Relaxed structures: NaAgV2O4F4

One point defect at a time was put into NaAgV2O4F4: Ag vacancy; Cu interstitial. The perfect cell has 48 atoms. Its lattice was held, and the atoms relaxed.

NaAgV2O4F4 (P2/c), relaxed in r2SCAN:
{"group": "P2/c", "cell": {"a": 10.247, "b": 5.841, "c": 4.944, "beta": 91.44}, "sites": [["Ag", "2f", 0.5, 0.1763, 0.25], ["F", "4g", 0.1319, 0.1496, 0.6203], ["F", "4g", 0.1414, 0.3943, 0.0351], ["Na", "2e", 0, 0.1758, 0.25], ["O", "4g", 0.337, 0.4037, 0.4374], ["O", "4g", 0.3608, 0.1501, 0.8755], ["V", "4g", 0.2631, 0.3394, 0.7457]]}

A neutral Ag vacancy in NaAgV2O4F4 (P2/c), 48-atom cell, spin-polarized, relaxed in r2SCAN:
{"group": "C2", "cell": {"a": 9.887, "b": 11.682, "c": 10.247, "beta": 91.44}, "sites": [["Ag", "2b", 0, 0.7112, 0.5], ["Ag", "4c", 0.2378, 0.0452, 0.5032], ["F", "4c", 0.0624, 0.5529, 0.8629], ["F", "4c", 0.0723, 0.0468, 0.8625], ["F", "4c", 0.1072, 0.3264, 0.8581], ["F", "4c", 0.1119, 0.8192, 0.8469], ["F", "4c", 0.1369, 0.9293, 0.143], ["F", "4c", 0.1423, 0.4281, 0.1469], ["F", "4c", 0.1796, 0.1982, 0.1394], ["F", "4c", 0.1857, 0.7036, 0.1285], ["Na", "2a", 0, 0.2141, 0], ["Na", "2a", 0, 0.7224, 0], ["Na", "4c", 0.2457, 0.5346, 0.9986], ["O", "4c", 0.0562, 0.0449, 0.3672], ["O", "4c", 0.0642, 0.5502, 0.3677], ["O", "4c", 0.0892, 0.3276, 0.341], ["O", "4c", 0.0922, 0.8248, 0.3385], ["O", "4c", 0.159, 0.4265, 0.6617], ["O", "4c", 0.1612, 0.9212, 0.6526], ["O", "4c", 0.1872, 0.2005, 0.6445], ["O", "4c", 0.1974, 0.6946, 0.6284], ["V", "4c", 0.0034, 0.4567, 0.7313], ["V", "4c", 0.0066, 0.9524, 0.7325], ["V", "4c", 0.2393, 0.2916, 0.2727], ["V", "4c", 0.2483, 0.7956, 0.263]]}

A neutral Ag vacancy in NaAgV2O4F4 (P2/c), 48-atom cell, spin-polarized, relaxed in PBEsol:
{"group": "C2", "cell": {"a": 9.882, "b": 11.767, "c": 10.168, "beta": 91.83}, "sites": [["Ag", "2b", 0, 0.7117, 0.5], ["Ag", "4c", 0.2443, 0.0439, 0.501], ["F", "4c", 0.0586, 0.5482, 0.8589], ["F", "4c", 0.0623, 0.049, 0.8616], ["F", "4c", 0.1013, 0.3243, 0.8513], ["F", "4c", 0.1048, 0.8239, 0.8509], ["F", "4c", 0.1444, 0.9284, 0.1458], ["F", "4c", 0.1468, 0.4271, 0.1475], ["F", "4c", 0.1888, 0.2012, 0.1387], ["F", "4c", 0.1902, 0.704, 0.1317], ["Na", "2a", 0, 0.2156, 0], ["Na", "2a", 0, 0.719, 0], ["Na", "4c", 0.2476, 0.5347, 0.9994], ["O", "4c", 0.069, 0.0432, 0.3716], ["O", "4c", 0.0715, 0.5454, 0.3741], ["O", "4c", 0.096, 0.8245, 0.3412], ["O", "4c", 0.0977, 0.3272, 0.3426], ["O", "4c", 0.1535, 0.4242, 0.655], ["O", "4c", 0.1542, 0.9242, 0.6553], ["O", "4c", 0.1813, 0.7026, 0.6279], ["O", "4c", 0.1855, 0.1992, 0.6365], ["V", "4c", 0.0011, 0.9533, 0.2689], ["V", "4c", 0.0015, 0.4522, 0.2731], ["V", "4c", 0.2478, 0.2945, 0.7317], ["V", "4c", 0.2489, 0.2962, 0.2711]]}

A neutral Cu interstitial in NaAgV2O4F4 (P2/c), 48-atom cell, spin-polarized, relaxed in r2SCAN:
{"group": "P-1", "cell": {"a": 7.652, "b": 7.652, "c": 10.247, "alpha": 90.93, "beta": 90.93, "gamma": 99.51}, "sites": [["Ag", "2i", 0.1852, 0.0541, 0.5124], ["Ag", "2i", 0.2869, 0.4675, 0.502], ["Cu", "1f", 0.5, 0, 0.5], ["F", "2i", 0.0108, 0.8672, 0.8701], ["F", "2i", 0.0703, 0.4625, 0.1374], ["F", "2i", 0.1086, 0.2642, 0.8691], ["F", "2i", 0.2219, 0.8119, 0.1348], ["F", "2i", 0.2825, 0.675, 0.8617], ["F", "2i", 0.3775, 0.2315, 0.1301], ["F", "2i", 0.4269, 0.0342, 0.8632], ["F", "2i", 0.4897, 0.6336, 0.1184], ["Na", "2i", 0.2091, 0.0346, 0.0018], ["Na", "2i", 0.2852, 0.4554, 0], ["O", "2i", 0.0301, 0.8592, 0.3562], ["O", "2i", 0.0729, 0.4851, 0.6643], ["O", "2i", 0.1207, 0.2623, 0.3598], ["O", "2i", 0.2239, 0.8325, 0.6664], ["O", "2i", 0.2751, 0.6574, 0.328], ["O", "2i", 0.3782, 0.2526, 0.654], ["O", "2i", 0.4223, 0.0031, 0.3322], ["O", "2i", 0.4858, 0.6445, 0.6388], ["V", "2i", 0.0405, 0.7103, 0.738], ["V", "2i", 0.0509, 0.6965, 0.2584], ["V", "2i", 0.4516, 0.7923, 0.7454], ["V", "2i", 0.4584, 0.7837, 0.2536]]}

A neutral Cu interstitial in NaAgV2O4F4 (P2/c), 48-atom cell, spin-polarized, relaxed in PBEsol:
{"group": "P-1", "cell": {"a": 7.683, "b": 7.683, "c": 10.168, "alpha": 91.17, "beta": 91.17, "gamma": 99.95}, "sites": [["Ag", "2i", 0.185, 0.053, 0.5159], ["Ag", "2i", 0.2903, 0.4657, 0.5028], ["Cu", "1f", 0.5, 0, 0.5], ["F", "2i", 0.0071, 0.8653, 0.8666], ["F", "2i", 0.0724, 0.4623, 0.1412], ["F", "2i", 0.1021, 0.2646, 0.8654], ["F", "2i", 0.226, 0.8079, 0.138], ["F", "2i", 0.2793, 0.6789, 0.8604], ["F", "2i", 0.3846, 0.23, 0.1305], ["F", "2i", 0.4244, 0.0375, 0.862], ["F", "2i", 0.4906, 0.6309, 0.1215], ["Na", "2i", 0.2092, 0.0288, 0.0036], ["Na", "2i", 0.2825, 0.4566, 0.998], ["O", "2i", 0.036, 0.8594, 0.3626], ["O", "2i", 0.0716, 0.4863, 0.6599], ["O", "2i", 0.123, 0.2651, 0.3666], ["O", "2i", 0.2231, 0.8327, 0.664], ["O", "2i", 0.2771, 0.6573, 0.3338], ["O", "2i", 0.3755, 0.251, 0.6491], ["O", "2i", 0.4241, 0.0037, 0.3313], ["O", "2i", 0.4796, 0.6444, 0.6365], ["V", "2i", 0.0383, 0.7086, 0.7338], ["V", "2i", 0.0555, 0.6949, 0.2638], ["V", "2i", 0.4477, 0.7947, 0.7433], ["V", "2i", 0.46, 0.783, 0.2562]]}
